Computed properties of BiZnAsO (R-3m)

BiZnAsO was modelled from YZnAsO (R-3m) by replacing Y by La, then replacing La by Bi.

How was it computed?
Structure relaxed by PBEsol in our DFT code. Also run on that structure: the hybrid HSE06 (our DFT code) and r2SCAN (VASP). Relaxed separately: the machine-learned potential SevenNet-0.

Computing times, on virtual CPUs of a shared AMD EPYC server
Method | k-points | One run
PBEsol (our DFT code) | 11×11×11 | 1.8 min on 1 CPU
r2SCAN (VASP) | 11×11×11 | not given
mBEEF (VASP) | 11×11×11 | not given
CAM-B3LYP (our DFT code) | 6×6×6 | 50 s on 4 CPUs
HSE06 (our DFT code) | 10×10×10 | 3 min on 16 CPUs
SevenNet-0 | n/a | under 1 s on 1 CPU
One run is the wall time to compute the 8-atom cell from scratch, at fixed geometry with those k-points, plus any analysis of its bands, orbitals and charges, which differs between methods.

Spin-orbit coupling is left out of the properties listed below, though the crystal holds Bi.

Where are the atoms?
The crystal is trigonal (R-3m). Its primitive cell in fractional coordinates:
a, b, c = 4.028, 4.028, 10.711 Å; α, β, γ = 100.84°, 100.84°, 60°
O 0.193 0.193 0.5792
O 0.8069 0.8069 0.4208
Zn 0.3054 0.3054 0.9161
Zn 0.6946 0.6946 0.0839
As 0.388 0.388 0.1641
As 0.612 0.612 0.8359
Bi 0.1197 0.1197 0.3591
Bi 0.8803 0.8803 0.6409

Bi has 4 O at 2.30 to 2.41 Å.

What is known of its stability?
At 0 K, SevenNet-0 finds no imaginary vibration in a supercell of 32 atoms.

What does the calculation predict?
Property | Method and value
Band gap (eV) | PBEsol gives 0.07, HSE06 gives 0.63, r2SCAN gives 0.39
Formation energy (eV/atom) | PBEsol gives −0.543, SevenNet-0 gives −0.575
Volume per atom (Å³) | PBEsol gives 18.37, SevenNet-0 gives 19.47
Bulk modulus (GPa) | SevenNet-0 gives 73
Harmonic-mean electron mass (m_e) | HSE06 gives 0.188
Harmonic-mean hole mass (m_e) | HSE06 gives 0.68

CAM-B3LYP typically makes a semiconductor's gap 2.5 eV too wide. The hybrid CAM-B3LYP in our DFT code disagrees on the band gap, giving 2.66 eV. mBEEF in the program VASP disagrees on the harmonic-mean hole mass, giving 0.32 m_e.